Relaxed structures: Ni2AgSn

Films of Ni2AgSn with (110) faces were cut to different thicknesses. Each has the bulk's composition, and bare surfaces. The in-plane lattice was held at the bulk's, and all atoms relaxed.

The (110) surface of Ni2AgSn (Fm-3m), 4.3 Å film, relaxed in PBEsol (VASP):
8
Lattice="6.0873 0 0 0 4.3044 0 0 0 15.1522" pbc="T T F"
Ag 3.044 2.152 6.144
Sn 0 2.152 6.352
Ni 1.357 0 6.816
Ni 4.73 0 6.816
Ni 1.686 2.152 8.337
Ni 4.401 2.152 8.337
Sn 3.044 0 8.8
Ag 0 0 9.008

The (110) surface of Ni2AgSn (Fm-3m), 6.5 Å film, relaxed in PBEsol (VASP):
12
Lattice="6.0873 0 0 0 4.3044 0 0 0 17.3044" pbc="T T F"
Sn 0 2.152 6.433
Ag 3.044 2.152 6.402
Ni 1.487 0 6.622
Ni 4.6 0 6.622
Ag 0 0 8.652
Sn 3.044 0 8.652
Ni 1.529 2.152 8.652
Ni 4.558 2.152 8.652
Ni 1.487 0 10.682
Ni 4.6 0 10.682
Sn 0 2.152 10.872
Ag 3.044 2.152 10.902

The (110) surface of Ni2AgSn (Fm-3m), 8.6 Å film, relaxed in PBEsol (VASP):
16
Lattice="6.0873 0 0 0 4.3044 0 0 0 19.4565" pbc="T T F"
Sn 0 2.152 6.23
Ag 3.044 2.152 6.344
Ni 1.345 0 6.735
Ni 4.743 0 6.735
Ni 1.425 2.152 8.453
Ni 4.663 2.152 8.453
Sn 3.044 0 8.649
Ag 0 0 8.925
Ag 3.044 2.152 10.532
Sn 0 2.152 10.807
Ni 1.619 0 11.004
Ni 4.468 0 11.004
Ni 1.699 2.152 12.722
Ni 4.388 2.152 12.722
Ag 0 0 13.112
Sn 3.044 0 13.226
